Relaxed structures: Ga2NP

Biaxial strain was applied to Ga2NP in the (0001) plane. Positive strain is tensile. Indices refer to the conventional cell of the ordered crystal (P3m1). The atoms and the rest of the lattice relaxed, so that the only stress is the imposed one.

Ga2NP (P3m1), -3% biaxial strain in the (0001) plane, relaxed in PBEsol (VASP):
{"group": "P3m1", "cell": {"a": 3.408, "c": 17.624}, "sites": [["Ga", "1a", 0, 0, 0.2015], ["Ga", "1a", 0, 0, 0.4866], ["Ga", "1a", 0, 0, 0.8188], ["Ga", "1b", "1/3", "2/3", 0.0088], ["Ga", "1b", "1/3", "2/3", 0.344], ["Ga", "1b", "1/3", "2/3", 0.6291], ["N", "1a", 0, 0, 0.3758], ["N", "1b", "1/3", "2/3", 0.2331], ["N", "1b", "1/3", "2/3", 0.5187], ["P", "1a", 0, 0, 0.0676], ["P", "1a", 0, 0, 0.6884], ["P", "1b", "1/3", "2/3", 0.8778]]}

Ga2NP (P3m1), -1.5% biaxial strain in the (0001) plane, relaxed in PBEsol (VASP):
{"group": "P3m1", "cell": {"a": 3.461, "c": 17.49}, "sites": [["Ga", "1a", 0, 0, 0.2019], ["Ga", "1a", 0, 0, 0.4869], ["Ga", "1a", 0, 0, 0.8196], ["Ga", "1b", "1/3", "2/3", 0.0096], ["Ga", "1b", "1/3", "2/3", 0.3444], ["Ga", "1b", "1/3", "2/3", 0.6298], ["N", "1a", 0, 0, 0.3753], ["N", "1b", "1/3", "2/3", 0.2328], ["N", "1b", "1/3", "2/3", 0.5182], ["P", "1a", 0, 0, 0.0668], ["P", "1a", 0, 0, 0.6877], ["P", "1b", "1/3", "2/3", 0.8771]]}

Ga2NP (P3m1), +1.5% biaxial strain in the (0001) plane, relaxed in PBEsol (VASP):
{"group": "P3m1", "cell": {"a": 3.566, "c": 17.207}, "sites": [["Ga", "1a", 0, 0, 0.2026], ["Ga", "1a", 0, 0, 0.4872], ["Ga", "1a", 0, 0, 0.8215], ["Ga", "1b", "1/3", "2/3", 0.0114], ["Ga", "1b", "1/3", "2/3", 0.3451], ["Ga", "1b", "1/3", "2/3", 0.6312], ["N", "1a", 0, 0, 0.3743], ["N", "1b", "1/3", "2/3", 0.2323], ["N", "1b", "1/3", "2/3", 0.5172], ["P", "1a", 0, 0, 0.0652], ["P", "1a", 0, 0, 0.6863], ["P", "1b", "1/3", "2/3", 0.8757]]}

Ga2NP (P3m1), +3% biaxial strain in the (0001) plane, relaxed in PBEsol (VASP):
{"group": "P3m1", "cell": {"a": 3.619, "c": 17.071}, "sites": [["Ga", "1a", 0, 0, 0.2035], ["Ga", "1a", 0, 0, 0.4872], ["Ga", "1a", 0, 0, 0.8223], ["Ga", "1b", "1/3", "2/3", 0.0124], ["Ga", "1b", "1/3", "2/3", 0.3456], ["Ga", "1b", "1/3", "2/3", 0.6315], ["N", "1a", 0, 0, 0.3736], ["N", "1b", "1/3", "2/3", 0.2321], ["N", "1b", "1/3", "2/3", 0.5165], ["P", "1a", 0, 0, 0.0647], ["P", "1a", 0, 0, 0.6855], ["P", "1b", "1/3", "2/3", 0.8751]]}

Ga2NP (P3m1), +3% biaxial strain in the (0001) plane, other dimensions held, relaxed in PBEsol (VASP):
{"group": "P3m1", "cell": {"a": 3.619, "c": 17.348}, "sites": [["Ga", "1a", 0, 0, 0.2025], ["Ga", "1a", 0, 0, 0.4871], ["Ga", "1a", 0, 0, 0.8219], ["Ga", "1b", "1/3", "2/3", 0.0117], ["Ga", "1b", "1/3", "2/3", 0.3449], ["Ga", "1b", "1/3", "2/3", 0.6314], ["N", "1a", 0, 0, 0.3746], ["N", "1b", "1/3", "2/3", 0.2325], ["N", "1b", "1/3", "2/3", 0.5177], ["P", "1a", 0, 0, 0.0646], ["P", "1a", 0, 0, 0.6859], ["P", "1b", "1/3", "2/3", 0.8753]]}
